Relaxed structures: IrO2

In IrO2, every O atom was replaced by S or Se. Each began in the structure of IrO2, and the atoms and the lattice relaxed within its symmetry.

IrO2 (P42/mnm), relaxed in PBE (VASP):
{"group": "P4_2/mnm", "cell": {"a": 4.54, "c": 3.19}, "sites": [["Ir", "2a", 0, 0, 0], ["O", "4f", 0.1915, 0.8085, 0.5]]}

IrO2 (P42/mnm), relaxed in revPBE (SIESTA):
{"group": "P4_2/mnm", "cell": {"a": 4.543, "c": 3.188}, "sites": [["Ir", "2a", 0, 0, 0], ["O", "4f", 0.192, 0.808, 0.5]]}

IrS2 (P42/mnm), unstable to distortion according to a learned potential, relaxed in PBE (VASP):
{"group": "P4_2/mnm", "cell": {"a": 5.373, "c": 3.721}, "sites": [["Ir", "2a", 0, 0, 0], ["S", "4f", 0.1916, 0.8084, 0.5]]}

IrSe2 (P42/mnm), unstable to distortion according to a learned potential, relaxed in PBE (VASP):
{"group": "P4_2/mnm", "cell": {"a": 5.691, "c": 3.942}, "sites": [["Ir", "2a", 0, 0, 0], ["Se", "4f", 0.1916, 0.8084, 0.5]]}

IrSe2 (P42/mnm), unstable to distortion according to a learned potential, relaxed in LAK (VASP):
{"group": "P4_2/mnm", "cell": {"a": 5.729, "c": 3.937}, "sites": [["Ir", "2a", 0, 0, 0], ["Se", "4f", 0.1916, 0.8084, 0.5]]}

IrSe2 (P42/mnm), unstable to distortion according to a learned potential, relaxed in revPBE (SIESTA):
{"group": "P4_2/mnm", "cell": {"a": 5.771, "c": 3.96}, "sites": [["Ir", "2a", 0, 0, 0], ["Se", "4f", 0.1932, 0.8068, 0.5]]}
